Relaxed structures: NiTiCl6

Sheets with different numbers of (0001) layers were taken from layered NiTiCl6, stacked as in the bulk. Each sheet stands free in vacuum, and its atoms and in-plane lattice relaxed.

A sheet of NiTiCl6 (R3), 1 layer, spin-polarized, relaxed in PBE+D3(BJ) (VASP):
8
Lattice="6.0017 0 0 -3.0008 5.1976 0 0 0 15.7072" pbc="T T F"
Cl 2.134 0.02 6.494
Cl 4.917 1.839 6.494
Cl 1.951 3.339 6.494
Ti 3.001 1.733 7.854
Ni 0 3.465 7.854
Cl 3.867 0.02 9.214
Cl 1.084 1.839 9.214
Cl 4.051 3.339 9.214

A sheet of NiTiCl6 (R3), 2 layers, spin-polarized, relaxed in PBE+D3(BJ) (VASP):
16
Lattice="5.994 0 0 -2.997 5.1909 0 0 0 21.4408" pbc="T T F"
Cl 2.132 0.018 6.468
Cl 4.912 1.837 6.468
Cl 1.947 3.336 6.468
Ti 2.997 1.73 7.832
Ni 0 3.461 7.831
Cl 3.874 0.022 9.183
Cl 1.079 1.825 9.183
Cl 4.038 3.344 9.183
Cl -0.875 1.749 12.257
Cl 1.92 3.559 12.257
Cl -1.045 5.074 12.257
Ni 0 0 13.614
Ti 0 3.461 13.608
Cl 0.867 1.75 14.973
Cl -1.914 3.565 14.973
Cl 1.048 5.066 14.973
